Relaxed structures: NdNi2Ge2

Films of NdNi2Ge2 with (100) faces were cut to different thicknesses. Each has the bulk's composition, and bare surfaces. The in-plane lattice was held at the bulk's, and all atoms relaxed.

NdNi2Ge2 (I4/mmm), spin-polarized, relaxed in PBEsol:
{"group": "I4/mmm", "cell": {"a": 4.051, "c": 9.888}, "sites": [["Ge", "4e", 0, 0, 0.3692], ["Nd", "2a", 0, 0, 0], ["Ni", "4d", 0, 0.5, 0.25]]}

The (100) surface of NdNi2Ge2 (I4/mmm), 4.1 Å film, spin-polarized, relaxed in PBEsol:
10
Lattice="9.8881 0 0 0 4.0511 0 0 0 15.0252" pbc="T T F"
Ge 1.375 2.026 6.229
Ge 8.513 2.026 6.229
Ni 2.31 0 6.802
Ni 7.578 0 6.802
Nd 4.944 2.026 6.896
Nd 0 0 8.129
Ni 2.634 2.026 8.224
Ni 7.255 2.026 8.224
Ge 3.569 0 8.796
Ge 6.319 0 8.796

The (100) surface of NdNi2Ge2 (I4/mmm), 8.1 Å film, spin-polarized, relaxed in PBEsol:
20
Lattice="9.8881 0 0 0 4.0511 0 0 0 19.0755" pbc="T T F"
Ge 1.425 2.026 6.302
Ge 8.464 2.026 6.302
Nd 4.944 2.026 6.627
Ni 2.41 0 6.75
Ni 7.478 0 6.75
Nd 0 0 8.297
Ni 2.493 2.026 8.412
Ni 7.396 2.026 8.412
Ge 3.676 0 8.676
Ge 6.212 0 8.676
Ge 1.268 2.026 10.4
Ge 8.62 2.026 10.4
Ni 2.452 0 10.663
Ni 7.437 0 10.663
Nd 4.944 2.026 10.778
Ni 2.534 2.026 12.325
Ni 7.355 2.026 12.325
Nd 0 0 12.449
Ge 3.52 0 12.773
Ge 6.369 0 12.773
